YScCu2 (P4/mmm)

The starting structure is a calculated one from the Alexandria database (agm003192179).

The geometry is from r2SCAN (our DFT code, 500 eV cutoff) under symmetry constraints. Values from the hybrid HSE06 (our DFT code) follow a separate relaxation.

Computing times, on virtual CPUs of a shared AMD EPYC server
Method | k-points | One run
r2SCAN (our DFT code) | 10×10×5 | 29 s on 1 CPU
r2SCAN+D3(BJ) (our DFT code) | 10×10×5 | 16 s on 1 CPU
HSEsol (our DFT code) | 8×8×4 | 35 s on 2 CPUs
HSE06 (our DFT code) | 8×8×4 | 34 s on 2 CPUs
One run is the wall time to compute the 4-atom cell from scratch, at fixed geometry with those k-points, plus any analysis of its bands, orbitals and charges, which differs between methods.

The plasma energy is the unscreened one, from the bands' slopes on the Fermi surface, which was sampled on a fine grid of its own, and not on the k-mesh. It is not the plasmon's energy, which is shifted by transitions between bands. Among metals that have been measured, Drude fits to optical data mostly come within 10% of such values for simple and noble metals. They are up to about 40% lower for transition metals and their compounds, and lower still for strongly correlated ones. The mean over directions is a root mean square. The resistivity is only the part that phonons cause in a perfect, ordered crystal, by the Boltzmann equation with harmonic phonons and no thermal expansion. In tests, half of 74 compounds measured 1.1 to 2 times r2SCAN's value, or 1.2 to 2.1 times PBEsol's, in part from their defects. A quarter measured more, carbides often several times as much, and a few about a third less than was computed. The mean over directions is the inverse of the mean conductivity, and is near a polycrystal's value. HSE06 tends to make a metal's bands too wide and its moments too large, so a GGA is often nearer to measurement.

Property | r2SCAN | HSE06
Formation energy (eV/atom) | −0.255 | −0.258
Volume per atom (Å³) | 18.81 | 19.24
Resistivity from phonons at 300 K (mean over directions), in μΩ cm | 23.6 | n/a
Drude plasma energy (mean over directions), in eV | 4.83 | n/a

It has no band gap in r2SCAN. It has none in HSEsol or HSE06 either. MS1 in the program VASP has no result, as its relaxation didn't settle in 14 steps.

At 0 K, r2SCAN finds no imaginary vibration in a supercell of 128 atoms.

{"space_group": "P4/mmm (No. 123)", "abc_angstrom": [3.351, 3.351, 6.699], "angles": [90, 90, 90], "sites": [["Sc", "1b", 0, 0, 0.5], ["Cu", "2h", 0.5, 0.5, 0.2838], ["Y", "1a", 0, 0, 0]]}